Relaxed structures: HfZrTiN3

In HfZrTiN3, one N atom in 24 (next to 3 Hf, 2 N and 3 Ti) was replaced by C or O. All runs used one cell of 48 atoms, in which the atoms and the lattice relaxed.

HfZrTiN3 (P-6m2), relaxed in r2SCAN:
{"group": "P-6m2", "cell": {"a": 3.094, "c": 16.043}, "sites": [["Hf", "1a", 0, 0, 0], ["Hf", "1d", "1/3", "2/3", 0.5], ["N", "2i", "2/3", "1/3", 0.0843], ["N", "2i", "2/3", "1/3", 0.2419], ["N", "2i", "2/3", "1/3", 0.4155], ["Ti", "2h", "1/3", "2/3", 0.1634], ["Zr", "2g", 0, 0, 0.3279]]}

HfZrTiN3 (P-6m2), relaxed in PBEsol:
{"group": "P-6m2", "cell": {"a": 3.075, "c": 15.913}, "sites": [["Hf", "1a", 0, 0, 0], ["Hf", "1d", "1/3", "2/3", 0.5], ["N", "2i", "2/3", "1/3", 0.0847], ["N", "2i", "2/3", "1/3", 0.2416], ["N", "2i", "2/3", "1/3", 0.4152], ["Ti", "2h", "1/3", "2/3", 0.1634], ["Zr", "2g", 0, 0, 0.3277]]}

C substituting for N (next to 3 Hf, 2 N and 3 Ti) in HfZrTiN3 (P-6m2), 1 in 24, relaxed in r2SCAN:
{"group": "P3m1", "cell": {"a": 6.197, "c": 16.044}, "sites": [["C", "1a", 0, 0, 0.9139], ["Hf", "1b", "1/3", "2/3", 0.5001], ["Hf", "1c", "2/3", "1/3", 0.0002], ["Hf", "3d", 0.1668, 0.3335, 0.9988], ["Hf", "3d", 0.3334, 0.1667, 0.5002], ["N", "1a", 0, 0, 0.0857], ["N", "1a", 0, 0, 0.2427], ["N", "1a", 0, 0, 0.4155], ["N", "1a", 0, 0, 0.5841], ["N", "1a", 0, 0, 0.7569], ["N", "3d", 0, 0.5, 0.5844], ["N", "3d", 0.002, 0.501, 0.7577], ["N", "3d", 0.5, 0, 0.4156], ["N", "3d", 0.5, 0.0001, 0.2421], ["N", "3d", 0.5002, 0.0005, 0.9157], ["N", "3d", 0.501, 0.0019, 0.0845], ["Ti", "1b", "1/3", "2/3", 0.1638], ["Ti", "1b", "1/3", "2/3", 0.836], ["Ti", "3d", 0.3327, 0.1663, 0.1636], ["Ti", "3d", 0.3334, 0.1667, 0.8375], ["Zr", "1c", "2/3", "1/3", 0.3277], ["Zr", "1c", "2/3", "1/3", 0.6728], ["Zr", "3d", 0.1664, 0.3329, 0.6722], ["Zr", "3d", 0.1667, 0.3333, 0.3278]]}

C substituting for N (next to 3 Hf, 2 N and 3 Ti) in HfZrTiN3 (P-6m2), 1 in 24, relaxed in PBEsol:
{"group": "P3m1", "cell": {"a": 6.159, "c": 15.915}, "sites": [["C", "1a", 0, 0, 0.9136], ["Hf", "1b", "1/3", "2/3", 0.5001], ["Hf", "1c", "2/3", "1/3", 0.0001], ["Hf", "3d", 0.1668, 0.3336, 0.999], ["Hf", "3d", 0.3334, 0.1667, 0.5001], ["N", "1a", 0, 0, 0.086], ["N", "1a", 0, 0, 0.2424], ["N", "1a", 0, 0, 0.4152], ["N", "1a", 0, 0, 0.5846], ["N", "1a", 0, 0, 0.7576], ["N", "3d", 0, 0.5, 0.5848], ["N", "3d", 0.0018, 0.5009, 0.758], ["N", "3d", 0.5, 0.0001, 0.4152], ["N", "3d", 0.5, 0.0001, 0.2418], ["N", "3d", 0.5002, 0.0003, 0.9152], ["N", "3d", 0.5008, 0.0017, 0.085], ["Ti", "1b", "1/3", "2/3", 0.1637], ["Ti", "1b", "1/3", "2/3", 0.8362], ["Ti", "3d", 0.3329, 0.1664, 0.1635], ["Ti", "3d", 0.3341, 0.167, 0.8372], ["Zr", "1c", "2/3", "1/3", 0.3275], ["Zr", "1c", "2/3", "1/3", 0.6729], ["Zr", "3d", 0.1665, 0.3329, 0.6725], ["Zr", "3d", 0.1667, 0.3333, 0.3276]]}

O substituting for N (next to 3 Hf, 2 N and 3 Ti) in HfZrTiN3 (P-6m2), 1 in 24, relaxed in r2SCAN:
{"group": "P3m1", "cell": {"a": 6.188, "c": 16.063}, "sites": [["Hf", "1b", "1/3", "2/3", 0.4996], ["Hf", "1c", "2/3", "1/3", 0.9992], ["Hf", "3d", 0.1688, 0.3376, 0.0025], ["Hf", "3d", 0.3332, 0.1666, 0.4997], ["N", "1a", 0, 0, 0.0829], ["N", "1a", 0, 0, 0.2416], ["N", "1a", 0, 0, 0.4154], ["N", "1a", 0, 0, 0.5845], ["N", "1a", 0, 0, 0.7606], ["N", "3d", 0, 0.5, 0.2418], ["N", "3d", 0.0005, 0.5002, 0.5843], ["N", "3d", 0.0005, 0.5003, 0.0847], ["N", "3d", 0.5, 0.0001, 0.4155], ["N", "3d", 0.5001, 0.0002, 0.9156], ["N", "3d", 0.5009, 0.0018, 0.7577], ["O", "1a", 0, 0, 0.9177], ["Ti", "1b", "1/3", "2/3", 0.1646], ["Ti", "1b", "1/3", "2/3", 0.8378], ["Ti", "3d", 0.3337, 0.1668, 0.1633], ["Ti", "3d", 0.3414, 0.1707, 0.8339], ["Zr", "1c", "2/3", "1/3", 0.3282], ["Zr", "1c", "2/3", "1/3", 0.6703], ["Zr", "3d", 0.1666, 0.3333, 0.3281], ["Zr", "3d", 0.1667, 0.3335, 0.6721]]}

O substituting for N (next to 3 Hf, 2 N and 3 Ti) in HfZrTiN3 (P-6m2), 1 in 24, relaxed in PBEsol:
{"group": "P3m1", "cell": {"a": 6.15, "c": 15.931}, "sites": [["Hf", "1b", "1/3", "2/3", 0.4997], ["Hf", "1c", "2/3", "1/3", 0.9993], ["Hf", "3d", 0.1687, 0.3374, 0.0023], ["Hf", "3d", 0.3332, 0.1666, 0.4997], ["N", "1a", 0, 0, 0.0834], ["N", "1a", 0, 0, 0.2413], ["N", "1a", 0, 0, 0.415], ["N", "1a", 0, 0, 0.5849], ["N", "1a", 0, 0, 0.7606], ["N", "3d", 0.0005, 0.5002, 0.085], ["N", "3d", 0.0005, 0.5003, 0.5847], ["N", "3d", 0.5, 0, 0.2416], ["N", "3d", 0.5, 0.0001, 0.9152], ["N", "3d", 0.5, 0.0001, 0.4151], ["N", "3d", 0.5009, 0.0017, 0.758], ["O", "1a", 0, 0, 0.9171], ["Ti", "1b", "1/3", "2/3", 0.1646], ["Ti", "1b", "1/3", "2/3", 0.8375], ["Ti", "3d", 0.3336, 0.1668, 0.1634], ["Ti", "3d", 0.3402, 0.1701, 0.8342], ["Zr", "1c", "2/3", "1/3", 0.328], ["Zr", "1c", "2/3", "1/3", 0.6707], ["Zr", "3d", 0.1666, 0.3333, 0.328], ["Zr", "3d", 0.1667, 0.3333, 0.6722]]}
